Orthorhombic Li3Y3Pd2PtSi3 from first principles

Li3Y3Pd2PtSi3 was modelled from LiScPdSi (F-43m) by replacing 33.3% of the Pd by Pt in an ordered pattern, then replacing Sc by Y.

Method
r2SCAN: meta-GGA DFT (VASP), gave the structure
HSE06: hybrid DFT (Quantum ESPRESSO), at the r2SCAN geometry
PBEsol: plane-wave DFT (VASP), relaxed for itself

Computing times, on virtual CPUs of a shared Intel Xeon server
Method | k-points | One run
r2SCAN (VASP) | 6×6×6 | not given
PBEsol (VASP) | 6×6×6 | not given
revTPSS (VASP) | 6×6×6 | not given
B3LYP (VASP) | 3×3×3 | not given
HSE06 (Quantum ESPRESSO) | 3×3×3 | 24 min on 16 CPUs
One run is the wall time to compute the 12-atom cell from scratch, at fixed geometry with those k-points, plus any analysis of its bands, orbitals and charges, which differs between methods.

Spin-orbit coupling is left out of the properties listed below, though the crystal holds Pt.

Structure
The crystal is orthorhombic (Imm2). Its primitive cell in POSCAR format:
Li3Y3Pd2PtSi3
1.0
-3.212 0 -3.212
0 -6.4339 0
-3.2219 3.217 6.4339
Li Si Y Pt Pd
3 3 3 1 2
Direct
0 0.9934 0
0.3365 0.3384 0.673
0.6635 0.6653 0.327
0.5 0.7468 0
0.8347 0.0863 0.6695
0.1653 0.4169 0.3305
0.5 0.247 0
0.8309 0.5826 0.6618
0.1691 0.9208 0.3382
0 0.506 0
0.3344 0.8327 0.6688
0.6656 0.1638 0.3312

Properties
Property | Method and value
Band gap (eV) | r2SCAN gives 0.74, HSE06 gives 0.87, PBEsol gives 0.71
Formation energy (eV/atom) | r2SCAN gives −0.790, PBEsol gives −0.778
Volume per atom (Å³) | r2SCAN gives 16.63, PBEsol gives 16.22

In r2SCAN the gap is indirect; the valence edge is mainly Y d; the conduction edge is mainly Pd d and Y d. GAM typically makes a semiconductor's gap 0.7 eV too narrow. GAM in the program VASP disagrees on the band gap, giving 0.27 eV. The hybrid B3LYP in the program VASP disagrees on the band gap, giving 1.30 eV.

Stability
At 0 K, the machine-learned potential PET-OMAD-S finds no imaginary vibration in a supercell of 48 atoms.